BaCa2S3 (Immm)

This crystal was modelled from BaMg2S3 (Immm) by replacing Mg by Ca.

Method
The geometry is from HSE06 (VASP, 520 eV cutoff) under symmetry constraints. Single-point runs followed with G0W0@PBEsol (VASP). Values from r2SCAN (VASP) follow a separate relaxation.

Computing times, on virtual CPUs of a shared AMD EPYC server
Method | k-points | One run
HSE06 (VASP) | 4×4×4 | 13 min on 16 CPUs
r2SCAN (VASP) | 6×6×6 | 5.1 min on 1 CPU
LAK (VASP) | 6×6×6 | 13 min on 1 CPU
MS1 (VASP) | 6×6×6 | 2.6 min on 4 CPUs
HSEsol (VASP) | 4×4×4 | 5.4 min on 16 CPUs
G0W0@PBEsol (VASP) | 4×4×4 | 15 min on 16 CPUs
evGW0@PBEsol (VASP) | 3×3×3 | 11 min on 16 CPUs
One run is the wall time to compute the 6-atom cell from scratch, at fixed geometry with those k-points, plus any analysis of its bands, orbitals and charges, which differs between methods. Semilocal runs correct the energies, forces and stresses of HSE06 (VASP) for a coarse k-mesh, and a single run's time leaves them out.

A machine-learned potential finds that this structure, once disturbed, distorts and gains at least 45 meV per atom. The G0W0@PBEsol gap is rough, as its basis and k-mesh aren't fully converged. The formation energy's elemental references include the S8 molecule. The HSE06 k-mesh is coarse, which can put its gap about 0.05 eV off.

Structure
The crystal is orthorhombic (Immm). Its primitive cell in fractional coordinates:
a, b, c = 4.189, 5.533, 7.94 Å; α, β, γ = 110.39°, 105.3°, 90°
Ca 0.6889 0.6889 0.3779
Ca 0.3111 0.3111 0.6221
S 0.5 0.5 0
S 0.3165 0.8165 0.6331
S 0.6835 0.1835 0.3669
Ba 0 0 0

Ba has 8 S at 3.35 to 3.47 Å; Ca has 5 S at 2.70 to 2.78 Å.

Stability
At 0 K, the machine-learned potential PET-OMat-S finds it unstable, with imaginary vibration at the zone centre (down to 55i cm⁻¹).

Properties
Property | HSE06 | G0W0@PBEsol | r2SCAN
Band gap (eV) | 2.89 | 3.22 | 2.32
Formation energy (eV/atom) | −2.160 | n/a | −2.307
Volume per atom (Å³) | 27.59 | n/a | 27.67
Harmonic-mean electron mass (m_e) | n/a | n/a | 0.500
Harmonic-mean hole mass (m_e) | n/a | n/a | 0.77

In HSE06 the gap is indirect; the valence edge is mainly S p; the conduction edge is mainly Ba d and Ca d. The self-consistent evGW0@PBEsol in the program VASP gives a band gap of 3.54 eV.